Orthorhombic Ti5Te from first principles

The starting structure is a calculated one from the Alexandria database (agm001192572).

We optimised the atoms and lattice with plane-wave PBEsol, keeping the symmetry. For comparison we relaxed it with the hybrid HSE06 and r2SCAN.

Computing times, on virtual CPUs of a shared AMD EPYC server
Method | k-points | One run
PBEsol | 10×10×10 | 56 s on 1 CPU
r2SCAN | 10×10×10 | 53 s on 1 CPU
HSE06 | 8×8×8 | 67 s on 6 CPUs
One run is the wall time to compute the 6-atom cell from scratch, at fixed geometry with those k-points, plus any analysis of its bands, orbitals and charges, which differs between methods.

HSE06 tends to make a metal's bands too wide and its moments too large, so a GGA is often nearer to measurement. The density of states is a broadened average over interpolated bands, and can be 20% or more from the value at the Fermi level itself. The k-mesh alone can make changes of about 3% in the density of states, so its trend here is hardly resolved.

The crystal is orthorhombic (Cmmm). Its primitive cell in POSCAR format:
Ti5Te
1.0
2.0148 -6.5027 0
2.0148 6.5027 0
0 0 3.9133
Ti Te
5 1
Direct
0 0 0
0.672 0.328 0
0.328 0.672 0
0.8292 0.1708 0.5
0.1708 0.8292 0.5
0.5 0.5 0.5

Property | Method and value
Formation energy (eV/atom) | PBEsol gives −0.228, HSE06 gives −0.228, r2SCAN gives −0.222
Volume per atom (Å³) | PBEsol gives 17.09, HSE06 gives 17.54, r2SCAN gives 17.68
Bulk modulus (GPa) | PBEsol gives 119, HSE06 gives 122, r2SCAN gives 115
Density of states at E_F (states/eV per atom) | PBEsol gives 1.33, HSE06 gives 0.68, r2SCAN gives 1.16
Shear modulus (GPa) | PBEsol gives 34, HSE06 gives 57, r2SCAN gives 45
Debye temperature from elasticity (K) | PBEsol gives 311, HSE06 gives 403, r2SCAN gives 357
Highest phonon at Γ (cm⁻¹) | PBEsol gives 271, HSE06 gives 295, r2SCAN gives 276

It has no band gap in PBEsol, and the states at the Fermi level are mainly Ti d. It has none in HSE06 either. The machine-learned potential PET-OMAD-S has no result, as it relaxes the crystal to another structure.

At 0 K, PBEsol finds no imaginary vibration at the zone centre.